Relaxed structures: FeCo3

In FeCo3, every Fe atom was replaced by Mo, Rh or W. Each began in the structure of FeCo3, and the atoms and the lattice relaxed within its symmetry.

FeCo3 (P-6m2), spin-polarized, relaxed in PBEsol (GPAW):
{"group": "P-6m2", "cell": {"a": 2.461, "c": 8.098}, "sites": [["Co", "1a", 0, 0, 0], ["Co", "2h", "1/3", "2/3", 0.2453], ["Fe", "1b", 0, 0, 0.5]]}

FeCo3 (P-6m2), spin-polarized, relaxed in rVV10 (our DFT code):
{"group": "P-6m2", "cell": {"a": 2.505, "c": 8.247}, "sites": [["Co", "1a", 0, 0, 0], ["Co", "2h", "1/3", "2/3", 0.2451], ["Fe", "1b", 0, 0, 0.5]]}

FeCo3 (P-6m2), spin-polarized, relaxed in r2SCAN (our DFT code):
{"group": "P-6m2", "cell": {"a": 2.47, "c": 8.309}, "sites": [["Co", "1a", 0, 0, 0], ["Co", "2h", "1/3", "2/3", 0.2422], ["Fe", "1b", 0, 0, 0.5]]}

FeCo3 (P-6m2), spin-polarized, relaxed in HSE06 (our DFT code) (doubtful):
{"group": "P-6m2", "cell": {"a": 2.549, "c": 8.669}, "sites": [["Co", "1a", 0, 0, 0], ["Co", "2h", "1/3", "2/3", 0.2426], ["Fe", "1b", 0, 0, 0.5]]}

MoCo3 (P-6m2), spin-polarized, relaxed in PBEsol (GPAW):
{"group": "P-6m2", "cell": {"a": 2.581, "c": 8.142}, "sites": [["Co", "1a", 0, 0, 0], ["Co", "2h", "1/3", "2/3", 0.2366], ["Mo", "1b", 0, 0, 0.5]]}

MoCo3 (P-6m2), spin-polarized, relaxed in rVV10 (our DFT code):
{"group": "P-6m2", "cell": {"a": 2.633, "c": 8.28}, "sites": [["Co", "1a", 0, 0, 0], ["Co", "2h", "1/3", "2/3", 0.2364], ["Mo", "1b", 0, 0, 0.5]]}

MoCo3 (P-6m2), spin-polarized, relaxed in r2SCAN (our DFT code) (doubtful):
{"group": "P-6m2", "cell": {"a": 2.597, "c": 8.264}, "sites": [["Co", "1a", 0, 0, 0], ["Co", "2h", "1/3", "2/3", 0.2336], ["Mo", "1b", 0, 0, 0.5]]}

MoCo3 (P-6m2), spin-polarized, relaxed in HSE06 (our DFT code) (doubtful):
{"group": "P-6m2", "cell": {"a": 2.61, "c": 8.965}, "sites": [["Co", "1a", 0, 0, 0], ["Co", "2h", "1/3", "2/3", 0.2493], ["Mo", "1b", 0, 0, 0.5]]}

RhCo3 (P-6m2), spin-polarized, relaxed in PBEsol (GPAW):
{"group": "P-6m2", "cell": {"a": 2.561, "c": 8.108}, "sites": [["Co", "1a", 0, 0, 0], ["Co", "2h", "1/3", "2/3", 0.2395], ["Rh", "1b", 0, 0, 0.5]]}

RhCo3 (P-6m2), spin-polarized, relaxed in rVV10 (our DFT code):
{"group": "P-6m2", "cell": {"a": 2.608, "c": 8.257}, "sites": [["Co", "1a", 0, 0, 0], ["Co", "2h", "1/3", "2/3", 0.2389], ["Rh", "1b", 0, 0, 0.5]]}

RhCo3 (P-6m2), spin-polarized, relaxed in r2SCAN (our DFT code):
{"group": "P-6m2", "cell": {"a": 2.572, "c": 8.156}, "sites": [["Co", "1a", 0, 0, 0], ["Co", "2h", "1/3", "2/3", 0.2393], ["Rh", "1b", 0, 0, 0.5]]}

RhCo3 (P-6m2), spin-polarized, relaxed in HSE06 (our DFT code):
{"group": "P-6m2", "cell": {"a": 2.607, "c": 8.51}, "sites": [["Co", "1a", 0, 0, 0], ["Co", "2h", "1/3", "2/3", 0.2421], ["Rh", "1b", 0, 0, 0.5]]}

WCo3 (P-6m2), spin-polarized, relaxed in PBEsol (GPAW):
{"group": "P-6m2", "cell": {"a": 2.611, "c": 8.102}, "sites": [["Co", "1a", 0, 0, 0], ["Co", "2h", "1/3", "2/3", 0.2367], ["W", "1b", 0, 0, 0.5]]}

WCo3 (P-6m2), spin-polarized, relaxed in rVV10 (our DFT code):
{"group": "P-6m2", "cell": {"a": 2.663, "c": 8.231}, "sites": [["Co", "1a", 0, 0, 0], ["Co", "2h", "1/3", "2/3", 0.2367], ["W", "1b", 0, 0, 0.5]]}

WCo3 (P-6m2), spin-polarized, relaxed in r2SCAN (our DFT code) (doubtful):
{"group": "P-6m2", "cell": {"a": 2.629, "c": 8.198}, "sites": [["Co", "1a", 0, 0, 0], ["Co", "2h", "1/3", "2/3", 0.2339], ["W", "1b", 0, 0, 0.5]]}

WCo3 (P-6m2), spin-polarized, relaxed in HSE06 (our DFT code) (doubtful):
{"group": "P-6m2", "cell": {"a": 2.646, "c": 8.94}, "sites": [["Co", "1a", 0, 0, 0], ["Co", "2h", "1/3", "2/3", 0.25], ["W", "1b", 0, 0, 0.5]]}

RhCo3 (P-6m2), held on the lattice of FeCo3, spin-polarized, relaxed in PBEsol (GPAW):
{"group": "P-6m2", "cell": {"a": 2.461, "c": 8.099}, "sites": [["Co", "1a", 0, 0, 0], ["Co", "2h", "1/3", "2/3", 0.239], ["Rh", "1b", 0, 0, 0.5]]}

RhCo3 (P-6m2), held on the lattice of FeCo3, spin-polarized, relaxed in rVV10 (our DFT code):
{"group": "P-6m2", "cell": {"a": 2.505, "c": 8.246}, "sites": [["Co", "1a", 0, 0, 0], ["Co", "2h", "1/3", "2/3", 0.2385], ["Rh", "1b", 0, 0, 0.5]]}

RhCo3 (P-6m2), held on the lattice of FeCo3, spin-polarized, relaxed in r2SCAN (our DFT code):
{"group": "P-6m2", "cell": {"a": 2.47, "c": 8.309}, "sites": [["Co", "1a", 0, 0, 0], ["Co", "2h", "1/3", "2/3", 0.2393], ["Rh", "1b", 0, 0, 0.5]]}

RhCo3 (P-6m2), held on the lattice of FeCo3, spin-polarized, relaxed in HSE06 (our DFT code):
{"group": "P-6m2", "cell": {"a": 2.549, "c": 8.669}, "sites": [["Co", "1a", 0, 0, 0], ["Co", "2h", "1/3", "2/3", 0.2421], ["Rh", "1b", 0, 0, 0.5]]}
